Relaxed structures: Ca3Cu2Zn2Sb4

One point defect at a time was put into Ca3Cu2Zn2Sb4: Cu vacancy; Zn-on-Cu antisite; Zn-on-Sb antisite (4-fold site). The perfect cell has 44 atoms. Its lattice was held, and the atoms relaxed.

Ca3Cu2Zn2Sb4 (P-3m1), relaxed in r2SCAN+D3(BJ):
{"group": "P-3m1", "cell": {"a": 4.416, "c": 15.444}, "sites": [["Ca", "1a", 0, 0, 0], ["Ca", "2c", 0, 0, 0.2626], ["Cu", "2d", "1/3", "2/3", 0.1347], ["Sb", "2d", "1/3", "2/3", 0.3848], ["Sb", "2d", "1/3", "2/3", 0.8693], ["Zn", "2d", "1/3", "2/3", 0.5638]]}

A neutral Cu vacancy in Ca3Cu2Zn2Sb4 (P-3m1), 44-atom cell, relaxed in r2SCAN:
{"group": "P3m1", "cell": {"a": 8.884, "c": 15.643}, "sites": [["Ca", "1c", "2/3", "1/3", 0.0045], ["Ca", "1c", "2/3", "1/3", 0.2583], ["Ca", "1c", "2/3", "1/3", 0.7381], ["Ca", "3d", 0.1635, 0.327, 0.2608], ["Ca", "3d", 0.1646, 0.3291, 0.0021], ["Ca", "3d", 0.1672, 0.3345, 0.7371], ["Cu", "1b", "1/3", "2/3", 0.8681], ["Cu", "3d", 0.3334, 0.1667, 0.8674], ["Cu", "3d", 0.5019, 0.0038, 0.1339], ["Sb", "1a", 0, 0, 0.3872], ["Sb", "1a", 0, 0, 0.8679], ["Sb", "1b", "1/3", "2/3", 0.1313], ["Sb", "1b", "1/3", "2/3", 0.6138], ["Sb", "3d", 0, 0.5, 0.384], ["Sb", "3d", 0.0002, 0.5001, 0.8696], ["Sb", "3d", 0.3275, 0.1637, 0.1311], ["Sb", "3d", 0.3343, 0.1671, 0.6148], ["Zn", "1a", 0, 0, 0.5643], ["Zn", "1b", "1/3", "2/3", 0.4351], ["Zn", "3d", 0.0001, 0.5, 0.5614], ["Zn", "3d", 0.3348, 0.1674, 0.4365]]}

A neutral Cu vacancy in Ca3Cu2Zn2Sb4 (P-3m1), 44-atom cell, relaxed in PBEsol:
{"group": "P3m1", "cell": {"a": 8.823, "c": 15.334}, "sites": [["Ca", "1c", "2/3", "1/3", 0.0048], ["Ca", "1c", "2/3", "1/3", 0.2571], ["Ca", "1c", "2/3", "1/3", 0.7393], ["Ca", "3d", 0.1634, 0.3269, 0.2603], ["Ca", "3d", 0.1652, 0.3305, 0.0017], ["Ca", "3d", 0.1672, 0.3345, 0.7378], ["Cu", "1b", "1/3", "2/3", 0.8668], ["Cu", "3d", 0.3333, 0.1666, 0.8667], ["Cu", "3d", 0.502, 0.0041, 0.1349], ["Sb", "1a", 0, 0, 0.3865], ["Sb", "1a", 0, 0, 0.8681], ["Sb", "1b", "1/3", "2/3", 0.1312], ["Sb", "1b", "1/3", "2/3", 0.615], ["Sb", "3d", 0.0002, 0.5001, 0.8702], ["Sb", "3d", 0.3252, 0.1626, 0.1305], ["Sb", "3d", 0.3348, 0.1674, 0.6166], ["Sb", "3d", 0.5001, 0.0002, 0.3818], ["Zn", "1a", 0, 0, 0.5656], ["Zn", "1b", "1/3", "2/3", 0.4343], ["Zn", "3d", 0.3351, 0.1675, 0.4363], ["Zn", "3d", 0.5, 0, 0.5615]]}

A neutral Cu vacancy in Ca3Cu2Zn2Sb4 (P-3m1), 44-atom cell, relaxed in r2SCAN+D3(BJ):
{"group": "P3m1", "cell": {"a": 8.832, "c": 15.444}, "sites": [["Ca", "1c", "2/3", "1/3", 0.0044], ["Ca", "1c", "2/3", "1/3", 0.258], ["Ca", "1c", "2/3", "1/3", 0.7385], ["Ca", "3d", 0.1633, 0.3266, 0.2606], ["Ca", "3d", 0.1646, 0.3293, 0.0019], ["Ca", "3d", 0.1673, 0.3346, 0.7373], ["Cu", "1b", "1/3", "2/3", 0.8682], ["Cu", "3d", 0.3334, 0.1667, 0.8675], ["Cu", "3d", 0.5019, 0.0039, 0.134], ["Sb", "1a", 0, 0, 0.3868], ["Sb", "1a", 0, 0, 0.8679], ["Sb", "1b", "1/3", "2/3", 0.1311], ["Sb", "1b", "1/3", "2/3", 0.6144], ["Sb", "3d", 0.0002, 0.5001, 0.8698], ["Sb", "3d", 0.3263, 0.1631, 0.1307], ["Sb", "3d", 0.3345, 0.1672, 0.6157], ["Sb", "3d", 0.5, 0.0001, 0.3829], ["Zn", "1a", 0, 0, 0.5649], ["Zn", "1b", "1/3", "2/3", 0.4347], ["Zn", "3d", 0.3349, 0.1675, 0.4364], ["Zn", "3d", 0.5, 0, 0.5615]]}

A neutral Zn-on-Cu antisite in Ca3Cu2Zn2Sb4 (P-3m1), 44-atom cell, relaxed in r2SCAN:
{"group": "P3m1", "cell": {"a": 8.884, "c": 15.643}, "sites": [["Ca", "1c", "2/3", "1/3", 0.2674], ["Ca", "1c", "2/3", "1/3", 0.7354], ["Ca", "1c", "2/3", "1/3", 0.996], ["Ca", "3d", 0.1661, 0.3322, 0.7365], ["Ca", "3d", 0.1693, 0.3387, 0.997], ["Ca", "3d", 0.1696, 0.3391, 0.2662], ["Cu", "1b", "1/3", "2/3", 0.8642], ["Cu", "3d", 0.0024, 0.5012, 0.1348], ["Cu", "3d", 0.3332, 0.1666, 0.8648], ["Sb", "1a", 0, 0, 0.3832], ["Sb", "1a", 0, 0, 0.8709], ["Sb", "1b", "1/3", "2/3", 0.1315], ["Sb", "1b", "1/3", "2/3", 0.6151], ["Sb", "3d", 0.3319, 0.166, 0.6136], ["Sb", "3d", 0.339, 0.1695, 0.1316], ["Sb", "3d", 0.5, 0, 0.3875], ["Sb", "3d", 0.5001, 0.0002, 0.8673], ["Zn", "1a", 0, 0, 0.1335], ["Zn", "1a", 0, 0, 0.5617], ["Zn", "1b", "1/3", "2/3", 0.4379], ["Zn", "3d", 0.0002, 0.5001, 0.5654], ["Zn", "3d", 0.3317, 0.1659, 0.4362]]}

A neutral Zn-on-Cu antisite in Ca3Cu2Zn2Sb4 (P-3m1), 44-atom cell, relaxed in PBEsol:
{"group": "P3m1", "cell": {"a": 8.823, "c": 15.334}, "sites": [["Ca", "1a", 0, 0, 0.2667], ["Ca", "1a", 0, 0, 0.7357], ["Ca", "1a", 0, 0, 0.9961], ["Ca", "3d", 0.0014, 0.5007, 0.7372], ["Ca", "3d", 0.5024, 0.0049, 0.9975], ["Ca", "3d", 0.5035, 0.007, 0.2654], ["Cu", "1c", "2/3", "1/3", 0.8615], ["Cu", "3d", 0.1668, 0.3335, 0.8629], ["Cu", "3d", 0.3358, 0.1679, 0.1362], ["Sb", "1b", "1/3", "2/3", 0.3805], ["Sb", "1b", "1/3", "2/3", 0.8718], ["Sb", "1c", "2/3", "1/3", 0.1308], ["Sb", "1c", "2/3", "1/3", 0.6171], ["Sb", "3d", 0.1635, 0.3271, 0.1309], ["Sb", "3d", 0.1676, 0.3352, 0.6149], ["Sb", "3d", 0.3332, 0.1666, 0.868], ["Sb", "3d", 0.3333, 0.1666, 0.3865], ["Zn", "1b", "1/3", "2/3", 0.138], ["Zn", "1b", "1/3", "2/3", 0.5618], ["Zn", "1c", "2/3", "1/3", 0.4372], ["Zn", "3d", 0.1678, 0.3356, 0.4351], ["Zn", "3d", 0.3337, 0.1669, 0.5664]]}

A neutral Zn-on-Cu antisite in Ca3Cu2Zn2Sb4 (P-3m1), 44-atom cell, relaxed in r2SCAN+D3(BJ):
{"group": "P3m1", "cell": {"a": 8.832, "c": 15.444}, "sites": [["Ca", "1c", "2/3", "1/3", 0.268], ["Ca", "1c", "2/3", "1/3", 0.7362], ["Ca", "1c", "2/3", "1/3", 0.9978], ["Ca", "3d", 0.166, 0.3321, 0.7376], ["Ca", "3d", 0.1683, 0.3367, 0.2652], ["Ca", "3d", 0.1702, 0.3405, 0.9972], ["Cu", "1b", "1/3", "2/3", 0.8654], ["Cu", "3d", 0.002, 0.501, 0.1333], ["Cu", "3d", 0.3332, 0.1666, 0.8647], ["Sb", "1a", 0, 0, 0.3836], ["Sb", "1a", 0, 0, 0.8726], ["Sb", "1b", "1/3", "2/3", 0.1317], ["Sb", "1b", "1/3", "2/3", 0.617], ["Sb", "3d", 0.0007, 0.5004, 0.387], ["Sb", "3d", 0.3321, 0.1661, 0.6152], ["Sb", "3d", 0.3386, 0.1693, 0.1327], ["Sb", "3d", 0.5003, 0.0007, 0.8681], ["Zn", "1a", 0, 0, 0.1152], ["Zn", "1a", 0, 0, 0.563], ["Zn", "1b", "1/3", "2/3", 0.4388], ["Zn", "3d", 0.0004, 0.5002, 0.5659], ["Zn", "3d", 0.3321, 0.166, 0.4366]]}

A neutral Zn-on-Sb antisite (4-fold site) in Ca3Cu2Zn2Sb4 (P-3m1), 44-atom cell, relaxed in r2SCAN:
{"group": "P3m1", "cell": {"a": 8.884, "c": 15.643}, "sites": [["Ca", "1c", "2/3", "1/3", 0.0027], ["Ca", "1c", "2/3", "1/3", 0.2626], ["Ca", "1c", "2/3", "1/3", 0.7332], ["Ca", "3d", 0.1643, 0.3286, 0.0024], ["Ca", "3d", 0.1669, 0.3339, 0.7361], ["Ca", "3d", 0.1743, 0.3486, 0.2656], ["Cu", "1a", 0, 0, 0.1914], ["Cu", "1b", "1/3", "2/3", 0.8668], ["Cu", "3d", 0.3335, 0.1667, 0.8662], ["Cu", "3d", 0.5017, 0.0034, 0.1381], ["Sb", "1a", 0, 0, 0.8693], ["Sb", "1b", "1/3", "2/3", 0.1294], ["Sb", "1b", "1/3", "2/3", 0.6127], ["Sb", "3d", 0.3219, 0.161, 0.6102], ["Sb", "3d", 0.3274, 0.1637, 0.133], ["Sb", "3d", 0.5002, 0.0005, 0.8685], ["Sb", "3d", 0.5023, 0.0046, 0.3898], ["Zn", "1a", 0, 0, 0.3577], ["Zn", "1a", 0, 0, 0.524], ["Zn", "1b", "1/3", "2/3", 0.4338], ["Zn", "3d", 0.3024, 0.1512, 0.43], ["Zn", "3d", 0.5029, 0.0058, 0.5656]]}

A neutral Zn-on-Sb antisite (4-fold site) in Ca3Cu2Zn2Sb4 (P-3m1), 44-atom cell, relaxed in PBEsol:
{"group": "P3m1", "cell": {"a": 8.823, "c": 15.334}, "sites": [["Ca", "1c", "2/3", "1/3", 0.003], ["Ca", "1c", "2/3", "1/3", 0.2629], ["Ca", "1c", "2/3", "1/3", 0.733], ["Ca", "3d", 0.1645, 0.3291, 0.0024], ["Ca", "3d", 0.1674, 0.3348, 0.7372], ["Ca", "3d", 0.1745, 0.349, 0.2659], ["Cu", "1a", 0, 0, 0.1861], ["Cu", "1b", "1/3", "2/3", 0.8658], ["Cu", "3d", 0.3333, 0.1667, 0.8648], ["Cu", "3d", 0.5016, 0.0031, 0.1402], ["Sb", "1a", 0, 0, 0.8698], ["Sb", "1b", "1/3", "2/3", 0.129], ["Sb", "1b", "1/3", "2/3", 0.6136], ["Sb", "3d", 0.3196, 0.1598, 0.6112], ["Sb", "3d", 0.3271, 0.1636, 0.1333], ["Sb", "3d", 0.5003, 0.0007, 0.8693], ["Sb", "3d", 0.5031, 0.0061, 0.3899], ["Zn", "1a", 0, 0, 0.3547], ["Zn", "1a", 0, 0, 0.5239], ["Zn", "1b", "1/3", "2/3", 0.4319], ["Zn", "3d", 0.2994, 0.1497, 0.4267], ["Zn", "3d", 0.5032, 0.0065, 0.5678]]}

A neutral Zn-on-Sb antisite (4-fold site) in Ca3Cu2Zn2Sb4 (P-3m1), 44-atom cell, relaxed in r2SCAN+D3(BJ):
{"group": "P3m1", "cell": {"a": 8.832, "c": 15.444}, "sites": [["Ca", "1c", "2/3", "1/3", 0.0027], ["Ca", "1c", "2/3", "1/3", 0.2628], ["Ca", "1c", "2/3", "1/3", 0.733], ["Ca", "3d", 0.1644, 0.3288, 0.0023], ["Ca", "3d", 0.1669, 0.3339, 0.7365], ["Ca", "3d", 0.1741, 0.3482, 0.2658], ["Cu", "1a", 0, 0, 0.1887], ["Cu", "1b", "1/3", "2/3", 0.8669], ["Cu", "3d", 0.3334, 0.1667, 0.8663], ["Cu", "3d", 0.5016, 0.0032, 0.1387], ["Sb", "1a", 0, 0, 0.8695], ["Sb", "1b", "1/3", "2/3", 0.1292], ["Sb", "1b", "1/3", "2/3", 0.6134], ["Sb", "3d", 0.3215, 0.1607, 0.6107], ["Sb", "3d", 0.3273, 0.1637, 0.1328], ["Sb", "3d", 0.5003, 0.0006, 0.8689], ["Sb", "3d", 0.5026, 0.0051, 0.3893], ["Zn", "1a", 0, 0, 0.3572], ["Zn", "1a", 0, 0, 0.5251], ["Zn", "1b", "1/3", "2/3", 0.4334], ["Zn", "3d", 0.3013, 0.1506, 0.4286], ["Zn", "3d", 0.5029, 0.0058, 0.5661]]}
